Relaxed structures: Pt9LiAg2

Biaxial strain was applied to Pt9LiAg2 in the (0001) plane. Positive strain is tensile. Indices refer to the conventional cell of the ordered crystal (P-3m1). On the cubic axes of the simpler crystal in which Li and Ag aren't told apart, (0001) is of the type {111}. The atoms and the rest of the lattice relaxed, so that the only stress is the imposed one.

Pt9LiAg2 (P-3m1), -1.6% biaxial strain in the (0001) plane, relaxed in r2SCAN (VASP):
{"group": "P-3m1", "cell": {"a": 5.472, "c": 6.934}, "sites": [["Ag", "2d", "1/3", "2/3", 0.3373], ["Li", "1a", 0, 0, 0], ["Pt", "3e", 0, 0.5, 0], ["Pt", "6i", 0.1649, 0.3298, 0.6735]]}

Pt9LiAg2 (P-3m1), -1.6% biaxial strain in the (0001) plane, relaxed in PBEsol (VASP):
{"group": "P-3m1", "cell": {"a": 5.429, "c": 6.876}, "sites": [["Ag", "2d", "1/3", "2/3", 0.3361], ["Li", "1a", 0, 0, 0], ["Pt", "3e", 0, 0.5, 0], ["Pt", "6i", 0.1651, 0.3302, 0.6724]]}

Pt9LiAg2 (P-3m1), -0.8% biaxial strain in the (0001) plane, relaxed in r2SCAN (VASP):
{"group": "P-3m1", "cell": {"a": 5.517, "c": 6.882}, "sites": [["Ag", "2d", "1/3", "2/3", 0.6629], ["Li", "1a", 0, 0, 0], ["Pt", "3e", 0, 0.5, 0], ["Pt", "6i", 0.1647, 0.3294, 0.3268]]}

Pt9LiAg2 (P-3m1), -0.8% biaxial strain in the (0001) plane, relaxed in PBEsol (VASP):
{"group": "P-3m1", "cell": {"a": 5.473, "c": 6.827}, "sites": [["Ag", "2d", "1/3", "2/3", 0.664], ["Li", "1a", 0, 0, 0], ["Pt", "3e", 0, 0.5, 0], ["Pt", "6i", 0.165, 0.3299, 0.3278]]}

Pt9LiAg2 (P-3m1), +0.8% biaxial strain in the (0001) plane, relaxed in r2SCAN (VASP):
{"group": "P-3m1", "cell": {"a": 5.606, "c": 6.779}, "sites": [["Ag", "2d", "1/3", "2/3", 0.337], ["Li", "1a", 0, 0, 0], ["Pt", "3e", 0, 0.5, 0], ["Pt", "6i", 0.1642, 0.3284, 0.673]]}

Pt9LiAg2 (P-3m1), +0.8% biaxial strain in the (0001) plane, relaxed in PBEsol (VASP):
{"group": "P-3m1", "cell": {"a": 5.562, "c": 6.729}, "sites": [["Ag", "2d", "1/3", "2/3", 0.664], ["Li", "1a", 0, 0, 0], ["Pt", "3e", 0, 0.5, 0], ["Pt", "6i", 0.1646, 0.3291, 0.328]]}

Pt9LiAg2 (P-3m1), +1.6% biaxial strain in the (0001) plane, relaxed in r2SCAN (VASP):
{"group": "P-3m1", "cell": {"a": 5.65, "c": 6.727}, "sites": [["Ag", "2d", "1/3", "2/3", 0.6629], ["Li", "1a", 0, 0, 0], ["Pt", "3e", 0, 0.5, 0], ["Pt", "6i", 0.1639, 0.3279, 0.327]]}

Pt9LiAg2 (P-3m1), +1.6% biaxial strain in the (0001) plane, relaxed in PBEsol (VASP):
{"group": "P-3m1", "cell": {"a": 5.606, "c": 6.68}, "sites": [["Ag", "2d", "1/3", "2/3", 0.336], ["Li", "1a", 0, 0, 0], ["Pt", "3e", 0, 0.5, 0], ["Pt", "6i", 0.1643, 0.3286, 0.672]]}

Pt9LiAg2 (P-3m1), +1.6% biaxial strain in the (0001) plane, other dimensions held, relaxed in r2SCAN (VASP):
{"group": "P-3m1", "cell": {"a": 5.65, "c": 6.831}, "sites": [["Ag", "2d", "1/3", "2/3", 0.6632], ["Li", "1a", 0, 0, 0], ["Pt", "3e", 0, 0.5, 0], ["Pt", "6i", 0.1643, 0.3285, 0.3271]]}

Pt9LiAg2 (P-3m1), +1.6% biaxial strain in the (0001) plane, other dimensions held, relaxed in PBEsol (VASP):
{"group": "P-3m1", "cell": {"a": 5.606, "c": 6.778}, "sites": [["Ag", "2d", "1/3", "2/3", 0.3356], ["Li", "1a", 0, 0, 0], ["Pt", "3e", 0, 0.5, 0], ["Pt", "6i", 0.1647, 0.3293, 0.6717]]}
